SnGe2O6 (C2)

SnGe2O6 was built from SnSi2O6 (C2; itself made from SiO2 by substitution) by replacing Si by Ge.

How was it computed?
We optimised the atoms and lattice with plane-wave PBEsol in VASP, keeping the symmetry. We then ran the hybrid B3LYP (VASP) on the result. For comparison we relaxed it with the machine-learned potential SevenNet-0.

Computing times, on virtual CPUs of a shared server
Method | k-points | One run
PBEsol (VASP) | 6×6×5 | 4 min on 1 CPU
B3LYP (VASP) | 3×3×3 | 5.3 min on 8 CPUs
SevenNet-0 | n/a | under 1 s on 1 CPU
One run is the wall time to compute the 9-atom cell from scratch, at fixed geometry with those k-points, plus any analysis of its bands, orbitals and charges, which differs between methods.

Where are the atoms?
data_SnGe2O6
_symmetry_space_group_name_H-M 'C2'
_symmetry_Int_Tables_number 5
_cell_length_a 9.105
_cell_length_b 4.941
_cell_length_c 5.873
_cell_angle_alpha 90
_cell_angle_beta 90.15
_cell_angle_gamma 90
loop_
_atom_site_label
_atom_site_fract_x
_atom_site_fract_y
_atom_site_fract_z
O1 0.286 0.3745 0.4037
O2 0.1566 0.7935 0.1125
O3 0.0493 0.3299 0.7395
Ge1 0.2243 0.2229 0.6589
Sn1 0 0.5583 0

Sn has 4 O at 1.95 Å; Ge has 4 O at 1.74 to 1.77 Å.

What does the calculation predict?
Property | Method and value
Band gap (eV) | PBEsol gives 2.57, B3LYP gives 4.63
Formation energy (eV/atom) | PBEsol gives −1.603, SevenNet-0 gives −1.579
Volume per atom (Å³) | PBEsol gives 14.68, SevenNet-0 gives 15.58
Bulk modulus (GPa) | SevenNet-0 gives 29
Harmonic-mean electron mass (m_e) | PBEsol gives 0.383

In PBEsol the gap is indirect; the valence edge is mainly O p. The force field rigid-ion Morse disagrees on the volume per atom, giving 18.13 Å³.

What is known of its stability?
At 0 K, SevenNet-0 finds no imaginary vibration in a supercell of 72 atoms.